Relaxed structures: LiNbO3

Hydrostatic pressure was applied to LiNbO3. The atoms and the lattice relaxed at each pressure.

LiNbO3 (R-3), at 4 GPa, relaxed in PBEsol (Quantum ESPRESSO):
{"group": "R-3", "cell": {"a": 5.146, "c": 13.821}, "sites": [["Li", "6c", 0, 0, 0.3573], ["Nb", "6c", 0, 0, 0.1436], ["O", "18f", 0.0188, 0.3757, 0.4206]]}

LiNbO3 (R-3), at 8 GPa, relaxed in PBEsol (Quantum ESPRESSO):
{"group": "R-3", "cell": {"a": 5.104, "c": 13.554}, "sites": [["Li", "6c", 0, 0, 0.3575], ["Nb", "6c", 0, 0, 0.1428], ["O", "18f", 0.0192, 0.7065, 0.7529]]}

LiNbO3 (R-3), at 12 GPa, relaxed in PBEsol (Quantum ESPRESSO):
{"group": "R-3", "cell": {"a": 5.069, "c": 13.319}, "sites": [["Li", "6c", 0, 0, 0.3576], ["Nb", "6c", 0, 0, 0.1419], ["O", "18f", 0.0156, 0.311, 0.752]]}
